CuNi4AlP (P4/mmm)

CuNi4AlP was derived from PdNi4AlP (P4/mmm) by replacing Pd by Cu.

How was it computed?
We optimised the atoms and lattice with plane-wave r2SCAN, keeping the symmetry. For comparison we relaxed it with PBEsol.

Computing times, on virtual CPUs of a shared AMD EPYC server
Method | k-points | One run
r2SCAN | 11×11×6 | 60 s on 1 CPU
PBEsol | 11×11×6 | 38 s on 1 CPU
r2SCAN+rVV10 | 11×11×6 | 33 s on 1 CPU
HSE06 | 9×9×5 | 50 s on 4 CPUs
HISS | 9×9×5 | 45 s on 4 CPUs
PBEsol+DMFT (w2dynamics) | 14×14×8 | not given
One run is the wall time to compute the 7-atom cell from scratch, at fixed geometry with those k-points, plus any analysis of its bands, orbitals and charges, which differs between methods. DMFT's k-points and times are for primitive cells, which can have fewer atoms, and one run covers its bands and all the iterations of its loop.

The properties listed below are for a state with no moment on Ni. The formation energy's elemental references include orthorhombic P. The resistivity is only the part that phonons cause in a perfect, ordered crystal, by the Boltzmann equation with harmonic phonons and no thermal expansion. In tests, half of 74 compounds measured 1.1 to 2 times r2SCAN's value, or 1.2 to 2.1 times PBEsol's, in part from their defects. A quarter measured more, carbides often several times as much, and a few about a third less than was computed. The mean over directions is the inverse of the mean conductivity, and is near a polycrystal's value.

Where are the atoms?
The crystal is tetragonal, P4/mmm (No. 123), with a = 3.605 Å, c = 6.149 Å. Its sites are Al 1c (1/2, 1/2, 0); P 1b (0, 0, 1/2); Ni 4i (0, 1/2, 0.288); Cu 1a (0, 0, 0).

What does the calculation predict?
Property | r2SCAN | PBEsol
Formation energy (eV/atom) | −0.468 | −0.499
Volume per atom (Å³) | 11.41 | 11.34
Resistivity from phonons at 300 K (mean over directions), in μΩ cm | 9.9 | 9.7
Bulk modulus (GPa) | n/a | 196

It has no band gap in r2SCAN, and the states at the Fermi level are mainly Ni d. It has none in HSE06 or HISS either. Dynamical mean-field theory (PBEsol+DMFT in w2dynamics; U = 8.5 eV and J = 0.93 eV on Ni d; a static U of 2 eV on P p) describes the paramagnet at 600 K. Such results depend on U and J, and some true Mott insulators stay metals. The paramagnet is a Fermi liquid. It has a mass enhancement of 1.2 and no large unscreened d moment.

What is known of its stability?
At 0 K, r2SCAN finds no imaginary vibration in a supercell of 224 atoms.